Relaxed structures: LaCoAl2

Biaxial strain was applied to LaCoAl2 in the (001) plane. Positive strain is tensile. Indices refer to the conventional cell of the ordered crystal (Cmmm). The atoms and the rest of the lattice relaxed, so that the only stress is the imposed one.

LaCoAl2 (Cmmm), +1% biaxial strain in the (001) plane, relaxed in PBE (Quantum ESPRESSO):
{"group": "Cmmm", "cell": {"a": 4.312, "b": 18.215, "c": 4.168}, "sites": [["Al", "2b", 0, 0.5, 0], ["Al", "2d", 0, 0, 0.5], ["Al", "4j", 0, 0.2934, 0.5], ["Co", "4j", 0, 0.4298, 0.5], ["La", "4i", 0, 0.14, 0]]}

LaCoAl2 (Cmmm), +2% biaxial strain in the (001) plane, relaxed in PBE (Quantum ESPRESSO):
{"group": "Cmmm", "cell": {"a": 4.355, "b": 18.395, "c": 4.089}, "sites": [["Al", "2b", 0, 0.5, 0], ["Al", "2d", 0, 0, 0.5], ["Al", "4j", 0, 0.2925, 0.5], ["Co", "4j", 0, 0.4289, 0.5], ["La", "4i", 0, 0.1395, 0]]}

LaCoAl2 (Cmmm), +3% biaxial strain in the (001) plane, relaxed in PBE (Quantum ESPRESSO):
{"group": "Cmmm", "cell": {"a": 4.397, "b": 18.576, "c": 4.028}, "sites": [["Al", "2b", 0, 0.5, 0], ["Al", "2d", 0, 0, 0.5], ["Al", "4j", 0, 0.292, 0.5], ["Co", "4j", 0, 0.4282, 0.5], ["La", "4i", 0, 0.1388, 0]]}

LaCoAl2 (Cmmm), +3% biaxial strain in the (001) plane, other dimensions held, relaxed in PBE (Quantum ESPRESSO):
{"group": "Cmmm", "cell": {"a": 4.397, "b": 18.576, "c": 4.231}, "sites": [["Al", "2b", 0, 0.5, 0], ["Al", "2d", 0, 0, 0.5], ["Al", "4j", 0, 0.294, 0.5], ["Co", "4j", 0, 0.431, 0.5], ["La", "4i", 0, 0.1393, 0]]}
